Monoclinic ScPb2BiO6 from first principles

The starting structure is a calculated one from the Alexandria database (agm004968558).

How was it computed?
Our DFT code relaxed the cell in HSE06, with our DFT code's soft PAW datasets, plane waves to 420 eV, Gaussian smearing of 0.02 eV. That geometry also served for the hybrid HISS+SOC (our DFT code). A copy was also relaxed with r2SCAN (our DFT code).

Computing times, on virtual CPUs of a shared AMD EPYC server
Method | k-points | One run
HSE06 (our DFT code) | 4×4×3 | 62 s on 4 CPUs
HSE06 (VASP) | 3×3×2 | not given
r2SCAN (our DFT code) | 4×4×3 | 87 s on 1 CPU
r2SCAN+rVV10 (our DFT code) | 4×4×3 | 53 s on 1 CPU
HISS+SOC (our DFT code) | 3×2×2 | 4.6 min on 4 CPUs
One run is the wall time to compute the 20-atom cell from scratch, at fixed geometry with those k-points, plus any analysis of its bands, orbitals and charges, which differs between methods. Semilocal runs correct the energies, forces and stresses of HSE06 (VASP) for a coarse k-mesh, and a single run's time leaves them out.

HISS is a doubly range-separated hybrid on PBE, with exact exchange only at middle range.

Where are the atoms?
data_ScPb2BiO6
_symmetry_space_group_name_H-M 'P21/c'
_symmetry_Int_Tables_number 14
_cell_length_a 5.816
_cell_length_b 5.831
_cell_length_c 10.069
_cell_angle_alpha 90
_cell_angle_beta 125.24
_cell_angle_gamma 90
loop_
_atom_site_label
_atom_site_fract_x
_atom_site_fract_y
_atom_site_fract_z
O1 0.1793 0.9886 0.2485
O2 0.2514 0.2815 0.0365
O3 0.318 0.783 0.0372
Sc1 0.5 0 0.5
Pb1 0.7436 0.0203 0.2504
Bi1 0 0 0

Sc has 6 O at 2.11 Å; Bi has 6 O at 2.08 to 2.09 Å; Pb has 3 O at 2.54 to 2.55 Å.

What does the calculation predict?
Method | Band gap (eV) | Formation energy (eV/atom) | Volume per atom (Å³) | Harmonic-mean hole mass (m_e)
HSE06 | 2.67 | −1.582 | 13.95 | n/a
r2SCAN | 1.65 | −1.784 | 14.06 | 2.48
HISS+SOC | 3.28 | n/a | n/a | n/a

In HSE06 the gap is nearly direct; the valence edge is mainly O p and Pb s; the conduction edge is mainly O p, Bi s and Sc d.

What is known of its stability?
At 0 K, PBEsol in our DFT code finds no imaginary vibration at the zone centre, though the machine-learned potential MACE-MPA-0 finds it unstable, with imaginary vibration in a supercell of 80 atoms (down to 42i cm⁻¹).